Relaxed structures: C7H4Cl2O

Biaxial strain was applied to C7H4Cl2O in the (001) plane. Positive strain is tensile. The atoms and the rest of the lattice relaxed, so that the only stress is the imposed one.

C7H4Cl2O (P21), relaxed in HSE06+D3 (VASP):
{"group": "P2_1", "cell": {"a": 3.895, "b": 14.909, "c": 6.199, "beta": 90.49}, "sites": [["C", "2a", 0.0199, 0.5451, 0.8751], ["C", "2a", 0.1083, 0.3844, 0.7869], ["C", "2a", 0.1423, 0.4744, 0.7307], ["C", "2a", 0.2183, 0.3182, 0.6476], ["C", "2a", 0.2888, 0.4981, 0.535], ["C", "2a", 0.3605, 0.3428, 0.4493], ["C", "2a", 0.3968, 0.4324, 0.3938], ["Cl", "2a", 0.1797, 0.2082, 0.7201], ["Cl", "2a", 0.4917, 0.2629, 0.2701], ["H", "2a", 0.006, 0.8665, 0.0605], ["H", "2a", 0.0693, 0.6143, 0.8197], ["H", "2a", 0.3164, 0.5682, 0.4916], ["H", "2a", 0.4866, 0.9502, 0.7579], ["O", "2a", 0.13, 0.0318, 0.9566]]}

C7H4Cl2O (P21), -3% biaxial strain in the (001) plane, relaxed in HSE06+D3 (VASP):
{"group": "P2_1", "cell": {"a": 3.785, "b": 14.447, "c": 6.459, "beta": 91.13}, "sites": [["C", "2a", 0.0184, 0.543, 0.8945], ["C", "2a", 0.1217, 0.3802, 0.7939], ["C", "2a", 0.1442, 0.474, 0.7472], ["C", "2a", 0.2343, 0.3151, 0.6535], ["C", "2a", 0.2813, 0.5027, 0.5596], ["C", "2a", 0.3645, 0.3445, 0.4628], ["C", "2a", 0.3897, 0.4379, 0.4167], ["Cl", "2a", 0.2122, 0.2005, 0.7168], ["Cl", "2a", 0.4954, 0.2657, 0.282], ["H", "2a", 0.015, 0.3586, 0.9405], ["H", "2a", 0.0635, 0.616, 0.8509], ["H", "2a", 0.3008, 0.5758, 0.5239], ["H", "2a", 0.4983, 0.4592, 0.2707], ["O", "2a", 0.1306, 0.0244, 0.9457]]}

C7H4Cl2O (P21), -3% biaxial strain in the (001) plane, relaxed in rVV10 (our DFT code):
{"group": "P2_1", "cell": {"a": 3.644, "b": 14.353, "c": 6.383, "beta": 92.88}, "sites": [["C", "2a", 0.0376, 0.5453, 0.9036], ["C", "2a", 0.1334, 0.3803, 0.8023], ["C", "2a", 0.159, 0.4754, 0.7539], ["C", "2a", 0.2415, 0.3138, 0.6595], ["C", "2a", 0.2952, 0.5038, 0.5621], ["C", "2a", 0.3699, 0.3429, 0.4652], ["C", "2a", 0.3983, 0.4375, 0.417], ["Cl", "2a", 0.2133, 0.1966, 0.7262], ["Cl", "2a", 0.4975, 0.2615, 0.2798], ["H", "2a", 0.028, 0.3589, 0.9516], ["H", "2a", 0.0842, 0.6193, 0.86], ["H", "2a", 0.317, 0.5777, 0.525], ["H", "2a", 0.4934, 0.9583, 0.7316], ["O", "2a", 0.1119, 0.0262, 0.9332]]}

C7H4Cl2O (P21), -3% biaxial strain in the (001) plane, relaxed in r2SCAN+D3(BJ) (our DFT code):
{"group": "P2_1", "cell": {"a": 3.659, "b": 14.429, "c": 6.366, "beta": 92.82}, "sites": [["C", "2a", 0.0379, 0.5448, 0.9027], ["C", "2a", 0.132, 0.3813, 0.804], ["C", "2a", 0.1587, 0.4751, 0.7543], ["C", "2a", 0.2393, 0.315, 0.6629], ["C", "2a", 0.2948, 0.5025, 0.5633], ["C", "2a", 0.3685, 0.3432, 0.4692], ["C", "2a", 0.3975, 0.4366, 0.4197], ["Cl", "2a", 0.208, 0.1997, 0.7291], ["Cl", "2a", 0.497, 0.2624, 0.2874], ["H", "2a", 0.0262, 0.3607, 0.9528], ["H", "2a", 0.0854, 0.6178, 0.8577], ["H", "2a", 0.3165, 0.5755, 0.5253], ["H", "2a", 0.495, 0.9566, 0.7286], ["O", "2a", 0.1104, 0.0265, 0.9356]]}

C7H4Cl2O (P21), -1.5% biaxial strain in the (001) plane, relaxed in HSE06+D3 (VASP):
{"group": "P2_1", "cell": {"a": 3.843, "b": 14.67, "c": 6.322, "beta": 90.85}, "sites": [["C", "2a", 0.023, 0.5445, 0.888], ["C", "2a", 0.1212, 0.3826, 0.7952], ["C", "2a", 0.1477, 0.4744, 0.7425], ["C", "2a", 0.2319, 0.3166, 0.6555], ["C", "2a", 0.2875, 0.5003, 0.55], ["C", "2a", 0.3665, 0.3433, 0.4602], ["C", "2a", 0.3959, 0.4348, 0.4083], ["Cl", "2a", 0.2014, 0.2043, 0.724], ["Cl", "2a", 0.4971, 0.2637, 0.2805], ["H", "2a", 0.012, 0.3631, 0.9454], ["H", "2a", 0.0659, 0.6155, 0.8369], ["H", "2a", 0.3091, 0.5718, 0.5093], ["H", "2a", 0.4929, 0.954, 0.7412], ["O", "2a", 0.1226, 0.0286, 0.9465]]}

C7H4Cl2O (P21), -1.5% biaxial strain in the (001) plane, relaxed in rVV10 (our DFT code):
{"group": "P2_1", "cell": {"a": 3.7, "b": 14.575, "c": 6.243, "beta": 92.64}, "sites": [["C", "2a", 0.0267, 0.5463, 0.8904], ["C", "2a", 0.1212, 0.3822, 0.7966], ["C", "2a", 0.1485, 0.4755, 0.7427], ["C", "2a", 0.2318, 0.3153, 0.6549], ["C", "2a", 0.2881, 0.5015, 0.5463], ["C", "2a", 0.3646, 0.3421, 0.4561], ["C", "2a", 0.3935, 0.4348, 0.4021], ["Cl", "2a", 0.2034, 0.2004, 0.7277], ["Cl", "2a", 0.4968, 0.2603, 0.2721], ["H", "2a", 0.0129, 0.3625, 0.9493], ["H", "2a", 0.0777, 0.6185, 0.8413], ["H", "2a", 0.3104, 0.5739, 0.5049], ["H", "2a", 0.4956, 0.954, 0.7498], ["O", "2a", 0.1267, 0.0302, 0.943]]}

C7H4Cl2O (P21), -1.5% biaxial strain in the (001) plane, relaxed in r2SCAN+D3(BJ) (our DFT code):
{"group": "P2_1", "cell": {"a": 3.715, "b": 14.652, "c": 6.23, "beta": 92.6}, "sites": [["C", "2a", 0.0287, 0.5456, 0.89], ["C", "2a", 0.121, 0.3831, 0.7984], ["C", "2a", 0.1504, 0.4751, 0.7436], ["C", "2a", 0.2302, 0.3165, 0.6582], ["C", "2a", 0.2902, 0.5003, 0.5482], ["C", "2a", 0.3653, 0.3425, 0.4606], ["C", "2a", 0.3957, 0.434, 0.4059], ["Cl", "2a", 0.197, 0.2035, 0.7298], ["Cl", "2a", 0.4979, 0.2615, 0.2801], ["H", "2a", 0.0113, 0.3642, 0.9501], ["H", "2a", 0.0781, 0.6167, 0.8391], ["H", "2a", 0.3131, 0.5718, 0.5063], ["H", "2a", 0.4934, 0.9525, 0.7454], ["O", "2a", 0.1211, 0.0301, 0.9444]]}

C7H4Cl2O (P21), +1.5% biaxial strain in the (001) plane, relaxed in HSE06+D3 (VASP):
{"group": "P2_1", "cell": {"a": 3.959, "b": 15.117, "c": 6.115, "beta": 90.55}, "sites": [["C", "2a", 0.0192, 0.5443, 0.8693], ["C", "2a", 0.104, 0.3852, 0.7823], ["C", "2a", 0.1419, 0.4739, 0.7256], ["C", "2a", 0.2148, 0.3196, 0.6427], ["C", "2a", 0.2931, 0.4968, 0.5292], ["C", "2a", 0.3626, 0.3434, 0.4437], ["C", "2a", 0.4027, 0.4317, 0.388], ["Cl", "2a", 0.1706, 0.211, 0.7152], ["Cl", "2a", 0.4954, 0.2643, 0.2644], ["H", "2a", 0.0141, 0.8677, 0.0647], ["H", "2a", 0.069, 0.6123, 0.8112], ["H", "2a", 0.3233, 0.5659, 0.4855], ["H", "2a", 0.4767, 0.9491, 0.7639], ["O", "2a", 0.1306, 0.0323, 0.9606]]}

C7H4Cl2O (P21), +1.5% biaxial strain in the (001) plane, relaxed in rVV10 (our DFT code):
{"group": "P2_1", "cell": {"a": 3.811, "b": 15.019, "c": 6.014, "beta": 91.78}, "sites": [["C", "2a", 0.0303, 0.5473, 0.8748], ["C", "2a", 0.1041, 0.3855, 0.7884], ["C", "2a", 0.1479, 0.4753, 0.729], ["C", "2a", 0.2116, 0.3183, 0.6463], ["C", "2a", 0.3012, 0.4974, 0.527], ["C", "2a", 0.361, 0.3414, 0.4423], ["C", "2a", 0.4059, 0.4305, 0.383], ["Cl", "2a", 0.1625, 0.2074, 0.7234], ["Cl", "2a", 0.4936, 0.2595, 0.2582], ["H", "2a", 0.0155, 0.8686, 0.0549], ["H", "2a", 0.089, 0.6159, 0.8159], ["H", "2a", 0.3358, 0.5671, 0.4811], ["H", "2a", 0.4717, 0.9472, 0.7726], ["O", "2a", 0.1257, 0.0361, 0.9514]]}

C7H4Cl2O (P21), +1.5% biaxial strain in the (001) plane, relaxed in r2SCAN+D3(BJ) (our DFT code):
{"group": "P2_1", "cell": {"a": 3.826, "b": 15.098, "c": 6.014, "beta": 91.69}, "sites": [["C", "2a", 0.0304, 0.5464, 0.8739], ["C", "2a", 0.1031, 0.3863, 0.7891], ["C", "2a", 0.1483, 0.4749, 0.7293], ["C", "2a", 0.209, 0.3195, 0.6485], ["C", "2a", 0.3011, 0.4964, 0.5286], ["C", "2a", 0.359, 0.342, 0.4458], ["C", "2a", 0.4049, 0.43, 0.3863], ["Cl", "2a", 0.1558, 0.2104, 0.7242], ["Cl", "2a", 0.4904, 0.261, 0.2651], ["H", "2a", 0.0168, 0.87, 0.0553], ["H", "2a", 0.0884, 0.614, 0.8144], ["H", "2a", 0.3362, 0.5652, 0.4826], ["H", "2a", 0.4737, 0.9461, 0.7687], ["O", "2a", 0.1239, 0.0353, 0.9544]]}

C7H4Cl2O (P21), +3% biaxial strain in the (001) plane, relaxed in HSE06+D3 (VASP):
{"group": "P2_1", "cell": {"a": 4.017, "b": 15.34, "c": 6.02, "beta": 90.02}, "sites": [["C", "2a", 0.0207, 0.4551, 0.1386], ["C", "2a", 0.0969, 0.6129, 0.2207], ["C", "2a", 0.1406, 0.526, 0.2814], ["C", "2a", 0.2053, 0.6788, 0.3598], ["C", "2a", 0.2953, 0.5052, 0.4812], ["C", "2a", 0.3577, 0.6571, 0.562], ["C", "2a", 0.4033, 0.5706, 0.6216], ["Cl", "2a", 0.1524, 0.7853, 0.2837], ["Cl", "2a", 0.4902, 0.7365, 0.7401], ["H", "2a", 0.0233, 0.1288, 0.9351], ["H", "2a", 0.0747, 0.3887, 0.2006], ["H", "2a", 0.3297, 0.4375, 0.5284], ["H", "2a", 0.4736, 0.0546, 0.2239], ["O", "2a", 0.1313, 0.9652, 0.0343]]}

C7H4Cl2O (P21), +3% biaxial strain in the (001) plane, relaxed in rVV10 (our DFT code):
{"group": "P2_1", "cell": {"a": 3.867, "b": 15.241, "c": 5.926, "beta": 91.18}, "sites": [["C", "2a", 0.0287, 0.5474, 0.8668], ["C", "2a", 0.0989, 0.3869, 0.785], ["C", "2a", 0.1466, 0.4751, 0.7225], ["C", "2a", 0.207, 0.3198, 0.6434], ["C", "2a", 0.3044, 0.4956, 0.5177], ["C", "2a", 0.3626, 0.3414, 0.4371], ["C", "2a", 0.4115, 0.4288, 0.3749], ["Cl", "2a", 0.1502, 0.2109, 0.7228], ["Cl", "2a", 0.4987, 0.2596, 0.2544], ["H", "2a", 0.0244, 0.8712, 0.0563], ["H", "2a", 0.0857, 0.6143, 0.8019], ["H", "2a", 0.3414, 0.564, 0.469], ["H", "2a", 0.4621, 0.9445, 0.7824], ["O", "2a", 0.1248, 0.038, 0.9551]]}

C7H4Cl2O (P21), +3% biaxial strain in the (001) plane, relaxed in r2SCAN+D3(BJ) (our DFT code):
{"group": "P2_1", "cell": {"a": 3.882, "b": 15.321, "c": 5.938, "beta": 91.26}, "sites": [["C", "2a", 0.0273, 0.5459, 0.8685], ["C", "2a", 0.0973, 0.3874, 0.7869], ["C", "2a", 0.145, 0.4745, 0.7248], ["C", "2a", 0.2041, 0.321, 0.6464], ["C", "2a", 0.301, 0.4949, 0.522], ["C", "2a", 0.3588, 0.3424, 0.4419], ["C", "2a", 0.4068, 0.4289, 0.3802], ["Cl", "2a", 0.1464, 0.2137, 0.7235], ["Cl", "2a", 0.493, 0.2619, 0.2618], ["H", "2a", 0.0248, 0.8719, 0.056], ["H", "2a", 0.0848, 0.6121, 0.8047], ["H", "2a", 0.337, 0.5625, 0.4737], ["H", "2a", 0.4692, 0.9442, 0.7761], ["O", "2a", 0.1258, 0.0363, 0.9568]]}

C7H4Cl2O (P21), +3% biaxial strain in the (001) plane, other dimensions held, relaxed in HSE06+D3 (VASP):
{"group": "P2_1", "cell": {"a": 4.02, "b": 15.34, "c": 6.206, "beta": 90.56}, "sites": [["C", "2a", 0.0201, 0.5422, 0.8773], ["C", "2a", 0.1058, 0.3855, 0.7897], ["C", "2a", 0.1414, 0.4731, 0.7344], ["C", "2a", 0.2155, 0.3212, 0.6515], ["C", "2a", 0.2888, 0.4961, 0.5405], ["C", "2a", 0.3598, 0.345, 0.4552], ["C", "2a", 0.3972, 0.4321, 0.4006], ["Cl", "2a", 0.1738, 0.214, 0.722], ["Cl", "2a", 0.4917, 0.2673, 0.2779], ["H", "2a", 0.0091, 0.8681, 0.0592], ["H", "2a", 0.0716, 0.6094, 0.822], ["H", "2a", 0.3168, 0.5642, 0.4975], ["H", "2a", 0.4859, 0.9495, 0.7497], ["O", "2a", 0.1297, 0.0299, 0.9562]]}

C7H4Cl2O (P21), +3% biaxial strain in the (001) plane, other dimensions held, relaxed in rVV10 (our DFT code):
{"group": "P2_1", "cell": {"a": 3.87, "b": 15.241, "c": 6.115, "beta": 92.18}, "sites": [["C", "2a", 0.0273, 0.5451, 0.8806], ["C", "2a", 0.106, 0.3857, 0.7947], ["C", "2a", 0.1448, 0.4744, 0.7368], ["C", "2a", 0.2139, 0.3198, 0.6548], ["C", "2a", 0.2938, 0.4967, 0.5383], ["C", "2a", 0.3591, 0.3431, 0.4544], ["C", "2a", 0.3995, 0.4312, 0.3967], ["Cl", "2a", 0.1694, 0.2102, 0.73], ["Cl", "2a", 0.4908, 0.2627, 0.273], ["H", "2a", 0.0101, 0.8686, 0.0514], ["H", "2a", 0.0836, 0.6128, 0.8227], ["H", "2a", 0.324, 0.5655, 0.4932], ["H", "2a", 0.4818, 0.948, 0.7563], ["O", "2a", 0.1249, 0.0338, 0.9487]]}

C7H4Cl2O (P21), +3% biaxial strain in the (001) plane, other dimensions held, relaxed in r2SCAN+D3(BJ) (our DFT code):
{"group": "P2_1", "cell": {"a": 3.885, "b": 15.321, "c": 6.111, "beta": 92.18}, "sites": [["C", "2a", 0.0285, 0.5441, 0.8787], ["C", "2a", 0.1056, 0.3865, 0.7943], ["C", "2a", 0.146, 0.474, 0.736], ["C", "2a", 0.212, 0.3211, 0.656], ["C", "2a", 0.2944, 0.4957, 0.5388], ["C", "2a", 0.3579, 0.3437, 0.4569], ["C", "2a", 0.3992, 0.4307, 0.3988], ["Cl", "2a", 0.164, 0.2133, 0.7301], ["Cl", "2a", 0.4891, 0.2642, 0.2789], ["H", "2a", 0.0108, 0.87, 0.0528], ["H", "2a", 0.0846, 0.611, 0.8206], ["H", "2a", 0.3252, 0.5636, 0.4937], ["H", "2a", 0.4831, 0.9469, 0.7535], ["O", "2a", 0.1224, 0.033, 0.9529]]}
